Relaxed structures: InAl4GaN6

In InAl4GaN6, every In atom was replaced by Sc or Y. Each began in the structure of InAl4GaN6, and the atoms and the lattice relaxed within its symmetry.

ScAl4GaN6 (P3m1), relaxed in LDA (VASP):
{"group": "P3m1", "cell": {"a": 3.157, "c": 15.274}, "sites": [["Al", "1a", 0, 0, 0.5034], ["Al", "1c", "2/3", "1/3", 0.3434], ["Al", "1c", "2/3", "1/3", 0.6638], ["Al", "1c", "2/3", "1/3", 0.9928], ["Ga", "1a", 0, 0, 0.829], ["N", "1a", 0, 0, 0.306], ["N", "1a", 0, 0, 0.6273], ["N", "1a", 0, 0, 0.9569], ["N", "1c", "2/3", "1/3", 0.1154], ["N", "1c", "2/3", "1/3", 0.4671], ["N", "1c", "2/3", "1/3", 0.7879], ["Sc", "1a", 0, 0, 0.167]]}

YAl4GaN6 (P3m1), relaxed in LDA (VASP):
{"group": "P3m1", "cell": {"a": 3.187, "c": 15.627}, "sites": [["Al", "1a", 0, 0, 0.5082], ["Al", "1c", "2/3", "1/3", 0.3527], ["Al", "1c", "2/3", "1/3", 0.6642], ["Al", "1c", "2/3", "1/3", 0.9841], ["Ga", "1a", 0, 0, 0.8249], ["N", "1a", 0, 0, 0.316], ["N", "1a", 0, 0, 0.6292], ["N", "1a", 0, 0, 0.9499], ["N", "1c", "2/3", "1/3", 0.1037], ["N", "1c", "2/3", "1/3", 0.4735], ["N", "1c", "2/3", "1/3", 0.7855], ["Y", "1a", 0, 0, 0.1679]]}
